Crystal record: LuTbTe2 (R-3m)

The starting structure is that of TbTe (Fm-3m), with half of the Tb replaced by Lu in one ordered arrangement.

Method
Structure relaxed by PBEsol in the program VASP. Relaxed separately: the machine-learned potential PET-OMat-S.

Computing times, on virtual CPUs of a shared server
Method | k-points | One run
PBEsol (VASP) | 9×9×9 | 2.7 min on 8 CPUs
PET-OMat-S | n/a | under 1 s on 1 CPU
One run is the wall time to compute the 4-atom cell from scratch, at fixed geometry with those k-points, plus any analysis of its bands, orbitals and charges, which differs between methods.

A machine-learned potential finds that this structure, once disturbed, distorts and gains at least 23 meV per atom. The density of states is a broadened average over interpolated bands, and can be 20% or more from the value at the Fermi level itself. PBEsol: The 4f electrons are frozen in the core as in Lu3+, so there are no 4f levels or moments; without U the 4f levels lie too near the Fermi level. The Fermi velocity is from interpolated bands, which at times puts it 10 to 20% too low. The spins were started parallel, and another order may lie lower.

Structure
The crystal is trigonal (R-3m). Its primitive cell in fractional coordinates:
a, b, c = 4.253, 4.253, 7.463 Å; α, β, γ = 106.55°, 106.55°, 60°
Te 0.7533 0.7533 0.26
Te 0.2467 0.2467 0.74
Tb 0 0 0
Lu 0.5 0.5 0.5

Properties
Property | PBEsol | PET-OMat-S
Formation energy (eV/atom) | −1.330 | −1.212
Spin moment per atom (μB) | 1.39 | n/a
Volume per atom (Å³) | 27.60 | 28.53
Bulk modulus (GPa) | n/a | 62
Density of states at E_F (states/eV per atom) | 2.16 | n/a
Mean Fermi velocity (10⁵ m/s) | 1.3 | n/a

It has no band gap in PBEsol, and the states at the Fermi level are mainly Tb f. All-electron LDA (VWN) in the program FLEUR has no result, as it didn't converge within the allowed steps.

Stability
At 0 K, PET-OMat-S finds a vibration that is very soft or unstable.